Trigonal NaSrCaInBr6 from first principles

NaSrCaInBr6 was modelled from NaCa2InBr6 (R3) by replacing 50% of the Ca by Cd in an ordered pattern, then replacing Cd by Sr.

How was it computed?
r2SCAN: meta-GGA DFT (our DFT code), gave the structure
HSE06: hybrid DFT (VASP), relaxed for itself
PBEsol: plane-wave DFT (our DFT code), relaxed for itself

Computing times, on virtual CPUs of a shared Intel Xeon server
Method | k-points | One run
r2SCAN (our DFT code) | 5×5×5 | 3.7 min on 2 CPUs
PBEsol (our DFT code) | 5×5×5 | 2.7 min on 1 CPU
r2SCAN+SOC (our DFT code) | 5×5×5 | 1.7 min on 6 CPUs
HSE03+SOC (our DFT code) | 2×2×2 | 4.3 min on 4 CPUs
HSE06 (VASP) | 2×2×2 | not given
One run is the wall time to compute the 10-atom cell from scratch, at fixed geometry with those k-points, plus any analysis of its bands, orbitals and charges, which differs between methods. Semilocal runs correct the energies, forces and stresses of HSE03+SOC (our DFT code) and HSE06 (VASP) for a coarse k-mesh, and a single run's time leaves them out.

The formation energy's elemental references include the Br2 molecule. The HSE06 k-mesh is coarse, which can put its gap about 0.05 eV off.

Where are the atoms?
The crystal is trigonal (R3). Its primitive cell in POSCAR format:
NaSrCaInBr6
1.0
3.8553 2.2259 6.7978
-3.8553 2.2259 6.7978
0 -4.4517 6.7978
Na Sr Ca Br In
1 1 1 6 1
Direct
0.9962 0.9962 0.9962
0.7963 0.7963 0.7963
0.3054 0.3054 0.3054
0.0867 0.3968 0.6929
0.3968 0.6929 0.0867
0.6929 0.0867 0.3968
0.9557 0.5747 0.1595
0.5747 0.1595 0.9557
0.1595 0.9557 0.5747
0.5123 0.5123 0.5123

What is known of its stability?
At 0 K, r2SCAN finds no imaginary vibration at the zone centre.

What does the calculation predict?
Property | Method and value
Band gap (eV) | r2SCAN gives 3.73, HSE06 gives 4.30, PBEsol gives 3.27
Formation energy (eV/atom) | r2SCAN gives −2.012, HSE06 gives −1.879, PBEsol gives −1.794
Volume per atom (Å³) | r2SCAN gives 35.00, HSE06 gives 35.71, PBEsol gives 33.89
Mean static permittivity | r2SCAN gives 8.8, PBEsol gives 8.6
Bulk modulus (GPa) | PBEsol gives 21

In r2SCAN the valence edge is mainly Br p and In s. Local-orbital LDA in the program SIESTA disagrees on the volume per atom, giving 30.54 Å³.